Relaxed structures: MgCdSe2

Films of MgCdSe2 with (11-20) faces were cut to different thicknesses. Each has the bulk's composition, and bare surfaces. Indices refer to the conventional cell of the ordered crystal (R3m). On the cubic axes of the simpler crystal in which Mg and Cd aren't told apart, (11-20) is of the type {110}. The in-plane lattice was held at the bulk's, and all atoms relaxed.

The (11-20) surface of MgCdSe2 (R3m), 4.3 Å film, relaxed in PBEsol (Quantum ESPRESSO):
8
Lattice="7.3441 -0.0001 0 -2.4706 6.952 0 0 0 15.1295" pbc="T T F"
Se 3.93 2.427 6.263
Se -1.109 5.979 6.328
Cd 3.506 0.08 7.278
Mg 5.873 3.681 7.282
Mg 7.108 0.205 7.847
Cd 2.271 3.556 7.851
Se 0.127 2.503 8.801
Se 2.695 5.903 8.867

The (11-20) surface of MgCdSe2 (R3m), 6.4 Å film, relaxed in PBEsol (Quantum ESPRESSO):
12
Lattice="7.3441 -0.0001 0 -2.4706 6.952 0 0 0 17.259" pbc="T T F"
Se 3.711 2.628 6.303
Se -1.289 6.044 6.394
Cd 3.458 0.147 6.908
Mg 5.964 3.585 6.888
Se 0.118 2.49 8.63
Cd 2.675 3.327 8.63
Se 2.605 5.989 8.63
Mg -2.298 6.836 8.63
Cd 3.458 0.147 10.351
Mg 5.964 3.585 10.371
Se -1.289 6.044 10.865
Se 3.711 2.628 10.956

The (11-20) surface of MgCdSe2 (R3m), 8.5 Å film, relaxed in PBEsol (Quantum ESPRESSO):
16
Lattice="7.3441 -0.0001 0 -2.4706 6.952 0 0 0 19.3885" pbc="T T F"
Se 3.718 2.603 6.24
Se -1.261 6.047 6.364
Cd 3.438 0.175 7.045
Mg 5.868 3.638 7.054
Cd 2.541 3.391 8.425
Mg -2.35 6.894 8.49
Se 0.054 2.517 8.732
Se 2.578 6.019 8.741
Se 3.813 2.543 10.647
Se -1.181 5.993 10.656
Mg -1.114 3.418 10.898
Cd 1.306 6.867 10.964
Mg 7.103 0.162 12.335
Cd 2.202 3.651 12.344
Se -0.026 2.571 13.025
Se 2.483 6.079 13.148
